Relaxed structures: Ga2AlN2Sb

Hydrostatic pressure was applied to Ga2AlN2Sb. The atoms and the lattice relaxed at each pressure.

Ga2AlN2Sb (P63mc), unstable to distortion according to a learned potential, relaxed in rev-vdW-DF2 (VASP):
{"group": "P6_3mc", "cell": {"a": 3.172, "c": 22.533}, "sites": [["Al", "2b", "1/3", "2/3", 0.7314], ["Ga", "2b", "1/3", "2/3", 0.3464], ["Ga", "2b", "1/3", "2/3", 0.964], ["N", "2b", "1/3", "2/3", 0.4328], ["N", "2b", "1/3", "2/3", 0.8161], ["Sb", "2b", "1/3", "2/3", 0.0844]]}

Ga2AlN2Sb (P63mc), at 0.5 GPa, relaxed in r2SCAN+D3(BJ) (VASP):
{"group": "P6_3mc", "cell": {"a": 3.14, "c": 22.466}, "sites": [["Al", "2b", "1/3", "2/3", 0.7324], ["Ga", "2b", "1/3", "2/3", 0.3467], ["Ga", "2b", "1/3", "2/3", 0.9638], ["N", "2b", "1/3", "2/3", 0.4327], ["N", "2b", "1/3", "2/3", 0.8164], ["Sb", "2b", "1/3", "2/3", 0.0831]]}

Ga2AlN2Sb (P63mc), at 0.5 GPa, relaxed in rev-vdW-DF2 (VASP):
{"group": "P6_3mc", "cell": {"a": 3.168, "c": 22.416}, "sites": [["Al", "2b", "1/3", "2/3", 0.7307], ["Ga", "2b", "1/3", "2/3", 0.3461], ["Ga", "2b", "1/3", "2/3", 0.9643], ["N", "2b", "1/3", "2/3", 0.433], ["N", "2b", "1/3", "2/3", 0.8157], ["Sb", "2b", "1/3", "2/3", 0.0852]]}

Ga2AlN2Sb (P63mc), at 1 GPa, relaxed in r2SCAN+D3(BJ) (VASP):
{"group": "P6_3mc", "cell": {"a": 3.136, "c": 22.361}, "sites": [["Al", "2b", "1/3", "2/3", 0.7317], ["Ga", "2b", "1/3", "2/3", 0.3465], ["Ga", "2b", "1/3", "2/3", 0.9641], ["N", "2b", "1/3", "2/3", 0.4328], ["N", "2b", "1/3", "2/3", 0.8161], ["Sb", "2b", "1/3", "2/3", 0.0838]]}

Ga2AlN2Sb (P63mc), at 1 GPa, relaxed in rev-vdW-DF2 (VASP):
{"group": "P6_3mc", "cell": {"a": 3.163, "c": 22.308}, "sites": [["Al", "2b", "1/3", "2/3", 0.73], ["Ga", "2b", "1/3", "2/3", 0.3459], ["Ga", "2b", "1/3", "2/3", 0.9646], ["N", "2b", "1/3", "2/3", 0.4331], ["N", "2b", "1/3", "2/3", 0.8154], ["Sb", "2b", "1/3", "2/3", 0.086]]}

Ga2AlN2Sb (P63mc), at 1.5 GPa, relaxed in r2SCAN+D3(BJ) (VASP):
{"group": "P6_3mc", "cell": {"a": 3.131, "c": 22.259}, "sites": [["Al", "2b", "1/3", "2/3", 0.7311], ["Ga", "2b", "1/3", "2/3", 0.3463], ["Ga", "2b", "1/3", "2/3", 0.9643], ["N", "2b", "1/3", "2/3", 0.433], ["N", "2b", "1/3", "2/3", 0.8158], ["Sb", "2b", "1/3", "2/3", 0.0846]]}

Ga2AlN2Sb (P63mc), at 1.5 GPa, relaxed in rev-vdW-DF2 (VASP):
{"group": "P6_3mc", "cell": {"a": 3.158, "c": 22.2}, "sites": [["Al", "2b", "1/3", "2/3", 0.7293], ["Ga", "2b", "1/3", "2/3", 0.3457], ["Ga", "2b", "1/3", "2/3", 0.9648], ["N", "2b", "1/3", "2/3", 0.4333], ["N", "2b", "1/3", "2/3", 0.8151], ["Sb", "2b", "1/3", "2/3", 0.0867]]}
